Relaxed structures: CaGa2P2

One point defect at a time was put into CaGa2P2: P vacancy; Ca interstitial; H interstitial. The perfect cell has 30 atoms. Its lattice was held, and the atoms relaxed.

A neutral P vacancy in CaGa2P2 (P63/mmc), 30-atom cell, spin-polarized, relaxed in PBE (VASP):
{"group": "P31m", "cell": {"a": 6.704, "c": 16.538}, "sites": [["Ca", "3c", 0, 0.6572, 0.5038], ["Ca", "3c", 0, 0.6653, 0.9985], ["Ga", "1a", 0, 0, 0.1753], ["Ga", "1a", 0, 0, 0.3258], ["Ga", "2b", "1/3", "2/3", 0.1766], ["Ga", "2b", "1/3", "2/3", 0.3278], ["Ga", "3c", 0, 0.2995, 0.6696], ["Ga", "3c", 0, 0.326, 0.8214], ["P", "1a", 0, 0, 0.8885], ["P", "2b", "1/3", "2/3", 0.6172], ["P", "2b", "1/3", "2/3", 0.8803], ["P", "3c", 0, 0.3303, 0.3886], ["P", "3c", 0, 0.3341, 0.1154]]}

A neutral Ca interstitial in CaGa2P2 (P63/mmc), 30-atom cell, relaxed in PBE (VASP):
{"group": "P-62m", "cell": {"a": 6.704, "c": 16.538}, "sites": [["Ca", "1b", 0, 0, 0.5], ["Ca", "2e", 0, 0, 0.2391], ["Ca", "4h", "1/3", "2/3", 0.2525], ["Ga", "6i", 0, 0.3308, 0.0749], ["Ga", "6i", 0, 0.6193, 0.4214], ["P", "6i", 0, 0.2987, 0.364], ["P", "6i", 0, 0.6616, 0.1352]]}

A neutral H interstitial in CaGa2P2 (P63/mmc), 30-atom cell, spin-polarized, relaxed in PBE (VASP):
{"group": "P31m", "cell": {"a": 6.704, "c": 16.538}, "sites": [["Ca", "3c", 0, 0.661, 0.4987], ["Ca", "3c", 0, 0.667, 0.0032], ["Ga", "1a", 0, 0, 0.1772], ["Ga", "1a", 0, 0, 0.3271], ["Ga", "2b", "1/3", "2/3", 0.177], ["Ga", "2b", "1/3", "2/3", 0.327], ["Ga", "3c", 0, 0.3348, 0.8286], ["Ga", "3c", 0, 0.3511, 0.6783], ["H", "1a", 0, 0, 0.5399], ["P", "1a", 0, 0, 0.6324], ["P", "1a", 0, 0, 0.8859], ["P", "2b", "1/3", "2/3", 0.6142], ["P", "2b", "1/3", "2/3", 0.8882], ["P", "3c", 0, 0.3322, 0.3873], ["P", "3c", 0, 0.3334, 0.117]]}
